Relaxed structures: BiSbTe2

In BiSbTe2, every Te atom was replaced by S or Se. Each began in the structure of BiSbTe2, and the atoms and the lattice relaxed within its symmetry.

BiSbTe2 (P3m1), relaxed in PBE+D3(BJ) (VASP):
{"group": "P3m1", "cell": {"a": 4.355, "c": 23.729}, "sites": [["Bi", "1a", 0, 0, 0.1246], ["Bi", "1b", "1/3", "2/3", 0.7062], ["Bi", "1c", "2/3", "1/3", 0.2962], ["Sb", "1a", 0, 0, 0.8728], ["Sb", "1b", "1/3", "2/3", 0.469], ["Sb", "1c", "2/3", "1/3", 0.5335], ["Te", "1a", 0, 0, 0.3704], ["Te", "1a", 0, 0, 0.6316], ["Te", "1b", "1/3", "2/3", 0.2107], ["Te", "1b", "1/3", "2/3", 0.9427], ["Te", "1c", "2/3", "1/3", 0.0508], ["Te", "1c", "2/3", "1/3", 0.7915]]}

BiSbS2 (P3m1), relaxed in PBE+D3(BJ) (VASP):
{"group": "P3m1", "cell": {"a": 4.046, "c": 21.782}, "sites": [["Bi", "1a", 0, 0, 0.1193], ["Bi", "1b", "1/3", "2/3", 0.7156], ["Bi", "1c", "2/3", "1/3", 0.2869], ["S", "1a", 0, 0, 0.3538], ["S", "1a", 0, 0, 0.6482], ["S", "1b", "1/3", "2/3", 0.2042], ["S", "1b", "1/3", "2/3", 0.9385], ["S", "1c", "2/3", "1/3", 0.0543], ["S", "1c", "2/3", "1/3", 0.7977], ["Sb", "1a", 0, 0, 0.8776], ["Sb", "1b", "1/3", "2/3", 0.4642], ["Sb", "1c", "2/3", "1/3", 0.5397]]}

BiSbSe2 (P3m1), relaxed in PBE+D3(BJ) (VASP):
{"group": "P3m1", "cell": {"a": 4.157, "c": 22.537}, "sites": [["Bi", "1a", 0, 0, 0.1208], ["Bi", "1b", "1/3", "2/3", 0.7124], ["Bi", "1c", "2/3", "1/3", 0.29], ["Sb", "1a", 0, 0, 0.8764], ["Sb", "1b", "1/3", "2/3", 0.4659], ["Sb", "1c", "2/3", "1/3", 0.5372], ["Se", "1a", 0, 0, 0.3605], ["Se", "1a", 0, 0, 0.6415], ["Se", "1b", "1/3", "2/3", 0.2061], ["Se", "1b", "1/3", "2/3", 0.9419], ["Se", "1c", "2/3", "1/3", 0.0515], ["Se", "1c", "2/3", "1/3", 0.7959]]}

BiSbSe2 (P3m1), held on the lattice of BiSbTe2, relaxed in PBE+D3(BJ) (VASP):
{"group": "P3m1", "cell": {"a": 4.359, "c": 23.615}, "sites": [["Bi", "1a", 0, 0, 0.1501], ["Bi", "1b", "1/3", "2/3", 0.6961], ["Bi", "1c", "2/3", "1/3", 0.3063], ["Sb", "1a", 0, 0, 0.8472], ["Sb", "1b", "1/3", "2/3", 0.4692], ["Sb", "1c", "2/3", "1/3", 0.5338], ["Se", "1a", 0, 0, 0.3695], ["Se", "1a", 0, 0, 0.6324], ["Se", "1b", "1/3", "2/3", 0.2294], ["Se", "1b", "1/3", "2/3", 0.9055], ["Se", "1c", "2/3", "1/3", 0.0884], ["Se", "1c", "2/3", "1/3", 0.7721]]}
